Ca2Ni6P5 (I4/mmm)

The starting structure is that of Ca2Cu6P5 (I4/mmm), with Cu replaced by Ni.

PBEsol: plane-wave DFT (VASP), gave the structure
PET-OMat-S: machine-learned potential, relaxed for itself

Computing times, on virtual CPUs of a shared server
Method | k-points | One run
PBEsol (VASP) | 9×9×9 | 2.6 min on 4 CPUs
revTPSS (VASP) | 9×9×9 | 7.8 min on 6 CPUs
PET-OMat-S | n/a | under 1 s on 1 CPU
One run is the wall time to compute the 13-atom cell from scratch, at fixed geometry with those k-points, plus any analysis of its bands, orbitals and charges, which differs between methods.

The density of states is a broadened average over interpolated bands, and can be 20% or more from the value at the Fermi level itself. The properties listed below are for a state with no moment on Ni. The formation energy's elemental references include orthorhombic P. The k-mesh alone can make changes of about 3% in the density of states, so its trend here is hardly resolved.

{"space_group": "I4/mmm (No. 139)", "abc_angstrom": [3.825, 3.825, 23.591], "angles": [90, 90, 90], "sites": [["P", "4e", 0, 0, 0.1996], ["P", "2b", 0, 0, 0.5], ["P", "4e", 0, 0, 0.1026], ["Ca", "4e", 0, 0, 0.348], ["Ni", "4d", 0, 0.5, 0.25], ["Ni", "8g", 0, 0.5, 0.0534]]}

Property | PBEsol | PET-OMat-S
Formation energy (eV/atom) | −0.846 | −0.774
Bulk modulus (GPa) | n/a | 127
Density of states within 0.4 eV of E_F (states/eV per atom) | 0.55 | n/a

At 0 K, PET-OMat-S finds no imaginary vibration in a supercell of 52 atoms.